Relaxed structures from a DFT study of interstitial Li in GeO2 (P42/mnm)

They can include metastable forms and reference structures, such as a clean host or a free molecule. Learned potentials proposed many of the starting structures, and made any amorphous part.

A periodic cell (Ge32LiO64, charge +1), relaxed in HSE06:
97
Lattice="0 8.8233 -5.7402 8.8233 0 -5.7402 -8.8233 0 -5.7402" pbc="T T T"
O 0.898 8.044 -15.846
O 1.33 5.796 -14.355
O -1.325 7.474 -14.364
O 0.854 3.614 -12.926
O -0.866 5.279 -12.917
Ge -2.184 6.625 -12.918
Ge 2.203 6.638 -12.913
O -3.518 7.999 -12.93
O 0.864 8 -12.922
O 5.262 7.992 -12.923
O 1.255 1.476 -11.481
O -1.351 3.068 -11.481
O 3.06 3.087 -11.481
Ge -4.408 4.424 -11.481
Ge -0.012 4.437 -11.481
Ge 4.413 4.441 -11.481
O -3.069 5.793 -11.481
O 1.338 5.794 -11.481
O 5.747 5.791 -11.481
O -5.673 7.385 -11.481
O -1.342 7.488 -11.481
O 3.063 7.484 -11.481
O 7.443 7.472 -11.481
O 5.274 3.583 -10.053
O -0.902 0.862 -10.031
Ge -2.236 2.235 -10.044
Ge 2.183 2.288 -10.038
O -3.554 3.581 -10.045
O 0.854 3.613 -10.036
O -5.274 5.247 -10.036
O -0.866 5.279 -10.045
O 3.546 5.278 -10.043
Ge -6.603 6.572 -10.039
Ge -2.184 6.625 -10.044
Ge 2.203 6.638 -10.048
Ge 6.595 6.626 -10.034
O -3.517 7.999 -10.031
O 0.864 8 -10.039
O 5.262 7.992 -10.038
Ge -4.433 0.018 -8.606
Ge 0.013 0.019 -8.615
Ge 4.391 0.018 -8.615
O -3.094 1.386 -8.598
O 1.341 1.389 -8.623
O 5.729 1.386 -8.623
O -5.75 3.064 -8.607
O -1.353 3.076 -8.618
O 3.073 3.064 -8.615
O 7.471 3.076 -8.603
Ge -4.405 4.423 -8.601
Ge -0.015 4.437 -8.601
Ge 4.419 4.423 -8.621
Ge 8.808 4.437 -8.621
O -3.068 5.785 -8.618
O 1.33 5.796 -8.606
O 5.756 5.785 -8.603
O -5.761 7.471 -8.623
O -1.325 7.474 -8.598
O 3.062 7.471 -8.598
O -0.858 0.868 -7.183
O 3.54 0.861 -7.182
Ge -2.191 2.234 -7.186
Ge 2.201 2.222 -7.174
Ge 6.588 2.235 -7.177
Ge -6.64 2.29 -7.184
O -3.549 3.583 -7.169
O 0.857 3.582 -7.178
O 5.269 3.581 -7.176
O 3.55 5.247 -7.186
O -5.277 5.278 -7.179
O -0.871 5.277 -7.169
Ge -2.229 6.626 -7.187
Ge 2.22 6.571 -7.183
O -5.318 0.817 -7.115
O 0.898 8.044 -7.115
Li -6.623 0.017 -5.747
Ge -4.253 0.014 -5.74
Ge 0.001 0.025 -5.74
Ge 4.403 0.012 -5.741
Ge 8.656 0.023 -5.74
O -3.039 1.387 -5.74
O 1.341 1.377 -5.741
O 5.745 1.372 -5.74
O -1.344 3.069 -5.741
O 3.064 3.067 -5.741
Ge -0.01 4.419 -5.741
O 1.343 5.773 -5.74
O -5.318 0.817 -4.366
O -0.858 0.868 -4.298
O 3.54 0.861 -4.299
Ge -2.191 2.234 -4.295
Ge 2.201 2.222 -4.307
O 0.857 3.582 -4.302
O -0.871 5.277 -4.313
Ge 0.013 0.019 -2.866
O 1.341 1.389 -2.858
O -0.902 0.862 -1.45

A periodic cell (Ge32LiO64, net moment 1 μB), relaxed in HSE06:
97
Lattice="0 8.8233 -5.7402 8.8233 0 -5.7402 -8.8233 0 -5.7402" pbc="T T T"
O 0.91 8.046 -15.848
O 1.321 5.798 -14.352
O -1.317 7.469 -14.366
O 0.86 3.613 -12.926
O -0.871 5.277 -12.914
Ge -2.184 6.625 -12.919
Ge 2.202 6.636 -12.913
O -3.511 7.998 -12.937
O 0.868 7.998 -12.919
O 5.268 7.993 -12.923
O 1.241 1.478 -11.481
O -1.345 3.063 -11.481
O 3.065 3.083 -11.481
Ge -4.41 4.427 -11.481
Ge -0.01 4.433 -11.481
Ge 4.412 4.438 -11.481
O -3.076 5.797 -11.481
O 1.336 5.792 -11.481
O 5.74 5.789 -11.481
O -5.661 7.382 -11.481
O -1.341 7.491 -11.481
O 3.068 7.48 -11.481
O 7.45 7.476 -11.481
O 5.277 3.583 -10.052
O -0.909 0.862 -10.024
Ge -2.235 2.235 -10.042
Ge 2.187 2.285 -10.035
O -3.549 3.583 -10.047
O 0.86 3.612 -10.036
O -5.279 5.248 -10.036
O -0.871 5.277 -10.047
O 3.542 5.276 -10.042
Ge -6.607 6.575 -10.034
Ge -2.185 6.625 -10.043
Ge 2.202 6.636 -10.048
Ge 6.596 6.627 -10.039
O -3.511 7.998 -10.024
O 0.868 7.998 -10.042
O 5.268 7.993 -10.039
Ge 0.014 0.018 -8.613
Ge 4.39 0.019 -8.613
O -3.104 1.391 -8.596
O 1.34 1.386 -8.619
O 5.72 1.391 -8.625
O -5.742 3.062 -8.61
O -1.35 3.077 -8.615
O 3.082 3.062 -8.612
O 7.474 3.077 -8.606
Ge -4.404 4.423 -8.604
Ge -0.016 4.437 -8.604
Ge 4.419 4.423 -8.618
Ge 8.807 4.437 -8.618
O -3.07 5.784 -8.615
O 1.321 5.797 -8.61
O 5.754 5.784 -8.606
O -5.759 7.474 -8.619
O -1.317 7.469 -8.596
O 3.065 7.474 -8.602
O -0.864 0.868 -7.182
O 3.535 0.862 -7.179
Ge -2.193 2.233 -7.183
Ge 2.201 2.225 -7.172
Ge 6.588 2.235 -7.179
Ge -6.637 2.286 -7.186
O -3.546 3.583 -7.169
O 0.862 3.584 -7.18
O 5.275 3.583 -7.174
O 3.544 5.247 -7.186
O -5.281 5.276 -7.18
O -0.874 5.277 -7.169
Ge -2.227 6.627 -7.183
Ge 2.217 6.574 -7.188
O -5.33 0.815 -7.114
O 0.91 8.046 -7.114
Li -6.623 0.018 -5.747
Ge -4.256 0.001 -5.741
Ge -0.001 0.026 -5.741
Ge 4.404 0.011 -5.74
Ge 8.659 0.036 -5.74
O -3.047 1.385 -5.74
O 1.335 1.379 -5.74
O 5.745 1.369 -5.74
O -1.337 3.071 -5.741
O 3.068 3.069 -5.74
Ge -0.009 4.422 -5.741
O 1.34 5.777 -5.741
O -5.329 0.814 -4.367
O -0.864 0.867 -4.298
O 3.535 0.862 -4.302
Ge -2.193 2.234 -4.298
Ge 2.201 2.225 -4.309
O 0.861 3.585 -4.301
O -0.874 5.277 -4.312
Ge 0.014 0.018 -2.868
Ge 4.39 0.019 -2.868
O 1.339 1.387 -2.862
O -0.909 0.862 -1.457

A periodic cell (Ge32LiO64, charge +1), relaxed in DD-RSH-CAM:
97
Lattice="0 8.8233 -5.7402 8.8233 0 -5.7402 -8.8233 0 -5.7402" pbc="T T T"
O 0.889 8.043 -15.845
O 1.339 5.794 -14.356
O -1.334 7.475 -14.363
O 0.846 3.614 -12.925
O -0.861 5.279 -12.918
Ge -2.184 6.625 -12.917
Ge 2.203 6.639 -12.914
O -3.524 8 -12.925
O 0.858 8.002 -12.924
O 5.256 7.992 -12.923
O 1.272 1.47 -11.481
O -1.358 3.07 -11.481
O 3.053 3.091 -11.481
Ge -4.407 4.421 -11.481
Ge -0.013 4.439 -11.481
Ge 4.414 4.442 -11.481
O -3.062 5.791 -11.481
O 1.343 5.796 -11.481
O 5.754 5.792 -11.481
O -5.691 7.391 -11.481
O -1.345 7.484 -11.481
O 3.056 7.484 -11.481
O 7.436 7.473 -11.481
O 5.269 3.584 -10.052
O -0.896 0.861 -10.036
Ge -2.236 2.236 -10.045
Ge 2.18 2.292 -10.039
O -3.56 3.581 -10.043
O 0.847 3.613 -10.037
O -5.266 5.247 -10.037
O -0.86 5.279 -10.043
O 3.552 5.278 -10.043
Ge -6.6 6.569 -10.04
Ge -2.184 6.625 -10.044
Ge 2.203 6.639 -10.048
Ge 6.595 6.627 -10.033
O -3.523 8 -10.036
O 0.859 8.002 -10.037
O 5.256 7.992 -10.039
Ge -4.431 0.015 -8.606
Ge 0.011 0.022 -8.616
Ge 4.393 0.015 -8.616
O -3.086 1.385 -8.599
O 1.345 1.392 -8.624
O 5.738 1.385 -8.622
O -5.759 3.067 -8.605
O -1.358 3.074 -8.619
O 3.064 3.067 -8.616
O 7.465 3.074 -8.603
Ge -4.405 4.424 -8.6
Ge -0.015 4.436 -8.6
Ge 4.418 4.423 -8.622
Ge 8.809 4.437 -8.622
O -3.063 5.786 -8.618
O 1.34 5.794 -8.605
O 5.761 5.786 -8.603
O -5.765 7.468 -8.624
O -1.333 7.475 -8.599
O 3.058 7.467 -8.598
O -0.853 0.867 -7.183
O 3.546 0.859 -7.184
Ge -2.192 2.233 -7.187
Ge 2.201 2.221 -7.175
Ge 6.587 2.236 -7.176
Ge -6.643 2.293 -7.182
O -3.554 3.584 -7.169
O 0.851 3.582 -7.178
O 5.264 3.581 -7.178
O 3.557 5.247 -7.185
O -5.271 5.278 -7.178
O -0.866 5.276 -7.169
Ge -2.228 6.627 -7.188
Ge 2.223 6.567 -7.181
O -5.309 0.818 -7.117
O 0.889 8.044 -7.116
Li -6.623 0.017 -5.747
Ge -4.252 0.022 -5.74
Ge 0.002 0.025 -5.74
Ge 4.402 0.012 -5.741
Ge 8.655 0.015 -5.74
O -3.032 1.386 -5.741
O 1.347 1.377 -5.741
O 5.748 1.376 -5.74
O -1.351 3.068 -5.741
O 3.058 3.064 -5.741
Ge -0.011 4.418 -5.741
O 1.35 5.769 -5.74
O -5.308 0.818 -4.365
O -0.853 0.868 -4.299
O 3.545 0.859 -4.297
Ge -2.192 2.233 -4.294
Ge 2.201 2.221 -4.306
O 0.851 3.582 -4.303
O -0.866 5.276 -4.313
Ge 0.011 0.022 -2.866
O 1.345 1.392 -2.857
O -0.896 0.861 -1.445

A periodic cell (Ge32LiO64, net moment 1 μB), relaxed in DD-RSH-CAM:
97
Lattice="0 8.8233 -5.7402 8.8233 0 -5.7402 -8.8233 0 -5.7402" pbc="T T T"
O 0.893 8.04 -15.845
O 1.337 5.791 -14.355
O -1.33 7.476 -14.363
O 0.849 3.611 -12.925
O -0.863 5.281 -12.918
Ge -2.184 6.625 -12.917
Ge 2.203 6.639 -12.913
O -3.52 7.997 -12.928
O 0.861 7.999 -12.923
O 5.26 7.991 -12.922
O 1.267 1.467 -11.481
O -1.355 3.072 -11.481
O 3.056 3.094 -11.481
Ge -4.407 4.422 -11.481
Ge -0.013 4.438 -11.481
Ge 4.414 4.442 -11.481
O -3.064 5.789 -11.481
O 1.341 5.793 -11.481
O 5.752 5.789 -11.481
O -5.686 7.393 -11.481
O -1.342 7.486 -11.481
O 3.06 7.485 -11.481
O 7.438 7.476 -11.481
O 5.272 3.582 -10.053
O -0.9 0.864 -10.034
Ge -2.236 2.236 -10.045
Ge 2.183 2.29 -10.038
O -3.557 3.579 -10.044
O 0.849 3.61 -10.037
O -5.269 5.25 -10.037
O -0.863 5.281 -10.043
O 3.55 5.28 -10.043
Ge -6.602 6.57 -10.039
Ge -2.184 6.625 -10.044
Ge 2.203 6.639 -10.049
Ge 6.595 6.627 -10.034
O -3.52 7.997 -10.034
O 0.861 7.999 -10.039
O 5.26 7.991 -10.039
Ge 0.012 0.021 -8.614
Ge 4.392 0.016 -8.615
O -3.089 1.384 -8.598
O 1.341 1.39 -8.622
O 5.734 1.384 -8.623
O -5.756 3.07 -8.607
O -1.355 3.076 -8.618
O 3.068 3.07 -8.615
O 7.468 3.076 -8.603
Ge -4.405 4.424 -8.6
Ge -0.014 4.436 -8.6
Ge 4.418 4.424 -8.622
Ge 8.809 4.437 -8.622
O -3.065 5.784 -8.618
O 1.337 5.791 -8.607
O 5.758 5.784 -8.603
O -5.762 7.47 -8.622
O -1.33 7.476 -8.598
O 3.061 7.469 -8.6
O -0.856 0.869 -7.182
O 3.542 0.862 -7.182
Ge -2.192 2.234 -7.187
Ge 2.2 2.221 -7.174
Ge 6.587 2.236 -7.177
Ge -6.641 2.291 -7.184
O -3.552 3.582 -7.169
O 0.854 3.58 -7.178
O 5.266 3.579 -7.178
O 3.555 5.25 -7.185
O -5.274 5.28 -7.178
O -0.868 5.278 -7.169
Ge -2.228 6.627 -7.188
Ge 2.221 6.569 -7.183
O -5.313 0.82 -7.117
O 0.894 8.041 -7.117
Li -6.622 0.018 -5.747
Ge -4.253 0.016 -5.74
Ge 0.001 0.024 -5.74
Ge 4.403 0.013 -5.741
Ge 8.656 0.02 -5.74
O -3.035 1.384 -5.741
O 1.344 1.376 -5.741
O 5.745 1.374 -5.741
O -1.348 3.071 -5.74
O 3.061 3.067 -5.741
Ge -0.01 4.419 -5.741
O 1.347 5.766 -5.741
O -5.313 0.82 -4.364
O -0.856 0.869 -4.299
O 3.542 0.862 -4.299
Ge -2.192 2.233 -4.294
Ge 2.2 2.221 -4.307
O 0.854 3.58 -4.303
O -0.868 5.278 -4.313
Ge 0.012 0.021 -2.867
Ge 4.391 0.016 -2.867
O 1.341 1.391 -2.859
O -0.9 0.864 -1.447
